Relaxed structures: SnPbGe2

A uniaxial stress strained SnPbGe2 along [001]. Positive strain is tensile. Indices refer to the conventional cell of the ordered crystal (Pmm2). On the tetragonal axes of the simpler crystal in which Ge and Sn aren't told apart, [001] is of the type <001>. The atoms and the rest of the lattice relaxed, so that the only stress is the imposed one.

SnPbGe2 (Pmm2), relaxed in PBE (GPAW):
{"group": "Pmm2", "cell": {"a": 4.34, "b": 4.493, "c": 6.465}, "sites": [["Ge", "1b", 0, 0.5, 0.271], ["Ge", "1d", 0.5, 0.5, 0.4863], ["Pb", "1a", 0, 0, 0.022], ["Sn", "1c", 0.5, 0, 0.7208]]}

SnPbGe2 (Pmm2), -1.6% uniaxial strain along [001], relaxed in PBE (GPAW):
{"group": "Pmm2", "cell": {"a": 4.391, "b": 4.495, "c": 6.359}, "sites": [["Ge", "1b", 0, 0.5, 0.2714], ["Ge", "1d", 0.5, 0.5, 0.4858], ["Pb", "1a", 0, 0, 0.0202], ["Sn", "1c", 0.5, 0, 0.7225]]}

SnPbGe2 (Pmm2), -0.8% uniaxial strain along [001], relaxed in PBE (GPAW):
{"group": "Pmm2", "cell": {"a": 4.364, "b": 4.496, "c": 6.411}, "sites": [["Ge", "1b", 0, 0.5, 0.2711], ["Ge", "1d", 0.5, 0.5, 0.4861], ["Pb", "1a", 0, 0, 0.0212], ["Sn", "1c", 0.5, 0, 0.7216]]}

SnPbGe2 (Pmm2), +0.8% uniaxial strain along [001], relaxed in PBE (GPAW):
{"group": "Pmm2", "cell": {"a": 4.327, "b": 4.485, "c": 6.514}, "sites": [["Ge", "1b", 0, 0.5, 0.271], ["Ge", "1d", 0.5, 0.5, 0.4863], ["Pb", "1a", 0, 0, 0.0221], ["Sn", "1c", 0.5, 0, 0.7206]]}

SnPbGe2 (Pmm2), +1.6% uniaxial strain along [001], relaxed in PBE (GPAW):
{"group": "Pmm2", "cell": {"a": 4.31, "b": 4.477, "c": 6.566}, "sites": [["Ge", "1b", 0, 0.5, 0.2712], ["Ge", "1d", 0.5, 0.5, 0.4862], ["Pb", "1a", 0, 0, 0.0224], ["Sn", "1c", 0.5, 0, 0.7202]]}

SnPbGe2 (Pmm2), +1.6% uniaxial strain along [001], other dimensions held, relaxed in PBE (GPAW):
{"group": "Pmm2", "cell": {"a": 4.342, "b": 4.493, "c": 6.566}, "sites": [["Ge", "1b", 0, 0.5, 0.2712], ["Ge", "1d", 0.5, 0.5, 0.4861], ["Pb", "1a", 0, 0, 0.022], ["Sn", "1c", 0.5, 0, 0.7206]]}
